Relaxed structures: SrSbSe2F

In a sheet of SrSbSe2F, every F atom was replaced by H, Cl or Br. Each began in the structure of SrSbSe2F, and the atoms and the in-plane lattice relaxed within its symmetry.

A sheet of SrSbSe2F, unstable to distortion according to a learned potential, relaxed in PBEsol (GPAW):
10
Lattice="4.0419 0 0 0 4.0419 0 0 0 24.2499" pbc="T T F"
Se 0 2.021 6.475
Sb 2.021 0 6.861
Se 2.021 0 9.377
Sr 0 2.021 10.692
F 0 0 12.125
F 2.021 2.021 12.125
Sr 2.021 0 13.558
Se 0 2.021 14.872
Sb 0 2.021 17.389
Se 2.021 0 17.775

A sheet of SrSbSe2F, unstable to distortion according to a learned potential, relaxed in vdW-DF-C09 (SIESTA):
10
Lattice="4.0922 0 0 0 4.0922 0 0 0 24.2499" pbc="T T F"
Se 0 2.046 6.483
Sb 2.046 0 6.881
Se 2.046 0 9.443
Sr 0 2.046 10.7
F 0 0 12.125
F 2.046 2.046 12.125
Sr 2.046 0 13.55
Se 0 2.046 14.807
Sb 0 2.046 17.368
Se 2.046 0 17.767

A sheet of SrSbSe2H, unstable to distortion according to a learned potential, relaxed in PBEsol (GPAW):
10
Lattice="4.0568 0 0 0 4.0568 0 0 0 23.7678" pbc="T T F"
Se 0 2.028 6.416
Sb 2.028 0 6.786
Se 2.028 0 9.307
Sr 0 2.028 10.469
H 0 0 11.884
H 2.028 2.028 11.884
Sr 2.028 0 13.299
Se 0 2.028 14.461
Sb 0 2.028 16.982
Se 2.028 0 17.352

A sheet of SrSbSe2Cl, unstable to distortion according to a learned potential, relaxed in PBEsol (GPAW):
10
Lattice="4.2874 0 0 0 4.2874 0 0 0 25.5733" pbc="T T F"
Se 0 2.144 7.293
Sb 2.144 0 7.419
Se 2.144 0 9.906
Sr 0 2.144 10.866
Cl 0 0 12.787
Cl 2.144 2.144 12.787
Sr 2.144 0 14.707
Se 0 2.144 15.667
Sb 0 2.144 18.155
Se 2.144 0 18.281

A sheet of SrSbSe2Br, unstable to distortion according to a learned potential, relaxed in PBEsol (GPAW):
10
Lattice="4.3325 0 0 0 4.3325 0 0 0 25.9458" pbc="T T F"
Se 0 2.166 7.397
Sb 2.166 0 7.47
Se 2.166 0 9.99
Sr 0 2.166 10.709
Br 0 0 12.973
Br 2.166 2.166 12.973
Sr 2.166 0 15.237
Se 0 2.166 15.956
Se 2.166 0 18.549
Sb 0 2.166 18.476

A sheet of SrSbSe2Br, unstable to distortion according to a learned potential, relaxed in vdW-DF-C09 (SIESTA):
10
Lattice="4.3709 0 0 0 4.3709 0 0 0 25.9458" pbc="T T F"
Sb 2.185 0 7.426
Se 0 2.185 7.42
Se 2.185 0 10.003
Sr 0 2.185 10.695
Br 0 0 12.973
Br 2.185 2.185 12.973
Sr 2.185 0 15.251
Se 0 2.185 15.943
Se 2.185 0 18.525
Sb 0 2.185 18.519

A sheet of SrSbSe2H, held on the lattice of SrSbSe2F, relaxed in PBEsol (GPAW):
10
Lattice="4.0393 0 0 0 4.0393 0 0 0 24.2499" pbc="T T F"
Se 0 2.02 6.625
Sb 2.02 0 7.006
Se 2.02 0 9.528
Sr 0 2.02 10.707
H 0 0 12.125
H 2.02 2.02 12.125
Sr 2.02 0 13.543
Se 0 2.02 14.722
Sb 0 2.02 17.244
Se 2.02 0 17.625
